Relaxed structures: TaSi2

The amount of Li in TaSi2 was varied, by putting it in place of one Si atom in cells of 27 and 9 atoms. In each cell the atoms and the lattice relaxed.

Li substituting for Si in TaSi2 (P6422), 5.56% Li, relaxed in r2SCAN (our DFT code):
27
Lattice="-2.3851 -4.136 6.5861 4.7838 0 6.591 -2.3851 4.136 6.5861" pbc="T T T"
Ta -1.144 -2.06 4.307
Si 1.152 -0.645 4.368
Si -1.109 0.648 4.401
Li -2.385 -2.747 6.586
Si -0.072 -1.372 6.573
Ta 2.338 -0.025 6.581
Ta -2.385 0.098 6.586
Si 0.016 1.317 6.591
Si -2.385 2.881 6.586
Si -1.269 -3.463 8.738
Si 3.655 -0.609 8.738
Ta 1.186 -2.069 8.782
Si -1.189 -0.718 8.751
Si 1.126 0.632 8.796
Ta -1.216 2.044 8.782
Si 1.283 -3.463 11.026
Ta -1.172 -2.069 10.982
Si 1.203 -0.718 11.013
Si -3.642 -0.609 11.025
Si -1.113 0.632 10.967
Ta 1.23 2.044 10.982
Si 0.086 -1.372 13.19
Ta -2.324 -0.025 13.182
Si -0.003 1.317 13.172
Si -1.139 -0.645 15.396
Si 1.122 0.648 15.363
Ta 1.157 -2.06 15.456

Li substituting for Si in TaSi2 (P6422), 5.56% Li, relaxed in PBEsol (our DFT code):
27
Lattice="-2.3767 -4.1203 6.5772 4.7656 0 6.5816 -2.3767 4.1203 6.5772" pbc="T T T"
Ta -1.144 -2.054 4.308
Si 1.155 -0.648 4.361
Si -1.113 0.649 4.395
Li -2.377 -2.735 6.577
Si -0.072 -1.376 6.567
Ta 2.331 -0.026 6.573
Ta -2.377 0.092 6.577
Si 0.014 1.319 6.581
Si -2.377 2.869 6.577
Si -1.262 -3.444 8.721
Si -1.188 -0.713 8.74
Si 3.63 -0.616 8.731
Ta 1.183 -2.06 8.772
Si 1.129 0.637 8.782
Ta -1.209 2.039 8.769
Si 1.274 -3.444 11.015
Ta -1.171 -2.06 10.964
Si 1.2 -0.713 10.995
Si -3.618 -0.616 11.005
Si -1.116 0.637 10.953
Ta 1.222 2.039 10.967
Si 0.085 -1.376 13.169
Ta -2.319 -0.026 13.163
Si -0.002 1.319 13.155
Si 1.125 0.649 15.341
Ta 1.156 -2.054 15.428
Si -1.143 -0.648 15.375

Li substituting for Si in TaSi2 (P6422), 5.56% Li, relaxed in HSE06 (our DFT code):
27
Lattice="-2.385 -4.1348 6.5756 4.7831 0 6.5803 -2.385 4.1348 6.5756" pbc="T T T"
Ta -1.137 -2.063 4.302
Si 1.155 -0.646 4.361
Si -1.107 0.647 4.394
Li -2.385 -2.741 6.576
Si -0.072 -1.371 6.565
Ta 2.339 -0.019 6.571
Ta -2.385 0.103 6.576
Si 0.016 1.322 6.58
Si -2.385 2.888 6.576
Si -1.274 -3.464 8.718
Si -1.192 -0.717 8.738
Si 3.649 -0.614 8.727
Ta 1.18 -2.072 8.77
Si 1.125 0.631 8.781
Ta -1.223 2.039 8.767
Si 1.287 -3.464 11.013
Ta -1.167 -2.072 10.962
Si 1.205 -0.717 10.994
Si -3.636 -0.614 11.004
Si -1.112 0.631 10.95
Ta 1.236 2.039 10.964
Si 0.085 -1.371 13.166
Ta -2.326 -0.019 13.161
Si -0.003 1.322 13.151
Si 1.12 0.647 15.338
Ta 1.151 -2.063 15.43
Si -1.142 -0.646 15.371

Li substituting for Si in TaSi2 (P6422), 16.7% Li, relaxed in r2SCAN (our DFT code):
9
Lattice="4.7619 0 -0.0188 -2.381 4.1605 0.0094 -0.0255 0 6.6509" pbc="T T T"
Ta 2.381 0.103 -0.009
Li 0 1.434 0
Si 2.381 2.809 -0.009
Si 1.064 0.615 2.192
Si 1.163 3.485 2.17
Ta 3.462 2.048 2.284
Ta 1.275 2.048 4.348
Si 3.673 0.615 4.44
Si -1.189 3.485 4.481

Li substituting for Si in TaSi2 (P6422), 16.7% Li, relaxed in PBEsol (our DFT code):
9
Lattice="4.7425 0 -0.0188 -2.3713 4.1397 0.0094 -0.0253 0 6.6371" pbc="T T T"
Ta 2.371 0.102 -0.009
Li 0 1.435 0
Si 2.371 2.796 -0.009
Si 1.06 0.619 2.185
Si 1.146 3.458 2.172
Ta 3.45 2.036 2.271
Ta 1.267 2.036 4.348
Si 3.657 0.619 4.434
Si -1.171 3.458 4.465

Li substituting for Si in TaSi2 (P6422), 16.7% Li, relaxed in AM05 (VASP):
9
Lattice="4.732 0 -0.0191 -2.366 4.1301 0.0095 -0.0257 0 6.6322" pbc="T T T"
Ta 2.366 0.107 -0.01
Li 0 1.44 0
Si 2.366 2.803 -0.01
Si 1.056 0.613 2.187
Si 1.14 3.445 2.172
Ta 3.44 2.027 2.265
Ta 1.266 2.027 4.348
Si 3.65 0.613 4.426
Si -1.166 3.445 4.46

Li substituting for Si in TaSi2 (P6422), 16.7% Li, relaxed in HSE06 (our DFT code):
9
Lattice="4.7644 0 -0.0219 -2.3822 4.1579 0.011 -0.0298 0 6.6379" pbc="T T T"
Ta 2.382 0.114 -0.011
Li 0 1.44 0
Si 2.382 2.815 -0.011
Si 1.057 0.613 2.18
Si 1.156 3.479 2.168
Ta 3.453 2.04 2.278
Ta 1.282 2.04 4.338
Si 3.677 0.613 4.436
Si -1.185 3.479 4.469
